Relaxed structures: ScInN2

In ScInN2, one N atom in 18 (next to 3 In and 1 Sc) was replaced by C or O. All runs used one cell of 36 atoms, in which the atoms and the lattice relaxed.

ScInN2 (P3m1), relaxed in r2SCAN:
{"group": "P3m1", "cell": {"a": 3.546, "c": 5.485}, "sites": [["In", "1a", 0, 0, 0.5023], ["N", "1a", 0, 0, 0.1044], ["N", "1c", "2/3", "1/3", 0.6251], ["Sc", "1c", "2/3", "1/3", 0.0082]]}

C substituting for N (next to 3 In and 1 Sc) in ScInN2 (P3m1), 1 in 18, spin-polarized, relaxed in r2SCAN:
{"group": "R3m", "cell": {"a": 10.695, "c": 16.36}, "sites": [["C", "3a", 0, 0, 0.2464], ["In", "9b", 0.2192, 0.4384, 0.9427], ["In", "9b", 0.2214, 0.1107, 0.9436], ["In", "9b", 0.2221, 0.1111, 0.6088], ["N", "3a", 0, 0, 0.5683], ["N", "3a", 0, 0, 0.9026], ["N", "9b", 0.2205, 0.1102, 0.0774], ["N", "9b", 0.2215, 0.443, 0.0772], ["N", "9b", 0.2219, 0.111, 0.7423], ["N", "18c", 0.0028, 0.3336, 0.5694], ["Sc", "3a", 0, 0, 0.1092], ["Sc", "3a", 0, 0, 0.4397], ["Sc", "3a", 0, 0, 0.7739], ["Sc", "18c", 0.0007, 0.3339, 0.4412]]}

C substituting for N (next to 3 In and 1 Sc) in ScInN2 (P3m1), 1 in 18, spin-polarized, relaxed in PBE:
{"group": "R3m", "cell": {"a": 10.741, "c": 16.555}, "sites": [["C", "3a", 0, 0, 0.2459], ["In", "9b", 0.2195, 0.4391, 0.9429], ["In", "9b", 0.2213, 0.1107, 0.9443], ["In", "9b", 0.222, 0.111, 0.6092], ["N", "3a", 0, 0, 0.5671], ["N", "3a", 0, 0, 0.9017], ["N", "9b", 0.2205, 0.1103, 0.0776], ["N", "9b", 0.2214, 0.4429, 0.0773], ["N", "9b", 0.2219, 0.111, 0.7424], ["N", "18c", 0.0028, 0.3337, 0.5685], ["Sc", "3a", 0, 0, 0.1099], ["Sc", "3a", 0, 0, 0.4394], ["Sc", "3a", 0, 0, 0.7743], ["Sc", "18c", 0, 0.3326, 0.7749]]}

O substituting for N (next to 3 In and 1 Sc) in ScInN2 (P3m1), 1 in 18, relaxed in r2SCAN:
{"group": "R3m", "cell": {"a": 10.663, "c": 16.49}, "sites": [["In", "9b", 0.2196, 0.4393, 0.9441], ["In", "9b", 0.2219, 0.4438, 0.6095], ["In", "9b", 0.2219, 0.1109, 0.6112], ["N", "3a", 0, 0, 0.5704], ["N", "3a", 0, 0, 0.9036], ["N", "9b", 0.2206, 0.1103, 0.4088], ["N", "9b", 0.2212, 0.1106, 0.0764], ["N", "9b", 0.2221, 0.4443, 0.4106], ["N", "18c", 0.0001, 0.3344, 0.9025], ["O", "3a", 0, 0, 0.233], ["Sc", "3a", 0, 0, 0.1056], ["Sc", "3a", 0, 0, 0.4437], ["Sc", "3a", 0, 0, 0.7761], ["Sc", "18c", 0, 0.3332, 0.4419]]}

O substituting for N (next to 3 In and 1 Sc) in ScInN2 (P3m1), 1 in 18, relaxed in PBE:
{"group": "R3m", "cell": {"a": 10.71, "c": 16.697}, "sites": [["In", "9b", 0.2192, 0.4384, 0.6116], ["In", "9b", 0.2218, 0.1109, 0.2782], ["In", "9b", 0.222, 0.4439, 0.2767], ["N", "3a", 0, 0, 0.2359], ["N", "3a", 0, 0, 0.5691], ["N", "9b", 0.2208, 0.1104, 0.0758], ["N", "9b", 0.2211, 0.1106, 0.7432], ["N", "9b", 0.2221, 0.4443, 0.0772], ["N", "18c", 0.0001, 0.3344, 0.5682], ["O", "3a", 0, 0, 0.899], ["Sc", "3a", 0, 0, 0.1104], ["Sc", "3a", 0, 0, 0.4428], ["Sc", "3a", 0, 0, 0.773], ["Sc", "18c", 0.0001, 0.3334, 0.1088]]}
